Relaxed structures: InGaP2

In InGaP2, a fraction x of the P atoms was replaced by Sb. Every composition used one cell of 8 atoms with 4 of these sites, and the atoms and the lattice relaxed.

In2Ga2SbP3 (R3m), relaxed in PBE (VASP):
{"group": "R3m", "cell": {"a": 4.159, "c": 41.456}, "sites": [["Ga", "3a", 0, 0, 0.0024], ["Ga", "3a", 0, 0, 0.4939], ["In", "3a", 0, 0, 0.2573], ["In", "3a", 0, 0, 0.7482], ["P", "3a", 0, 0, 0.06], ["P", "3a", 0, 0, 0.3189], ["P", "3a", 0, 0, 0.8107], ["Sb", "3a", 0, 0, 0.5587]]}

In2Ga2Sb3P (R3m), relaxed in PBE (VASP):
{"group": "R3m", "cell": {"a": 4.429, "c": 43.641}, "sites": [["Ga", "3a", 0, 0, 0.0015], ["Ga", "3a", 0, 0, 0.4952], ["In", "3a", 0, 0, 0.2491], ["In", "3a", 0, 0, 0.7554], ["P", "3a", 0, 0, 0.8144], ["Sb", "3a", 0, 0, 0.0628], ["Sb", "3a", 0, 0, 0.3145], ["Sb", "3a", 0, 0, 0.557]]}
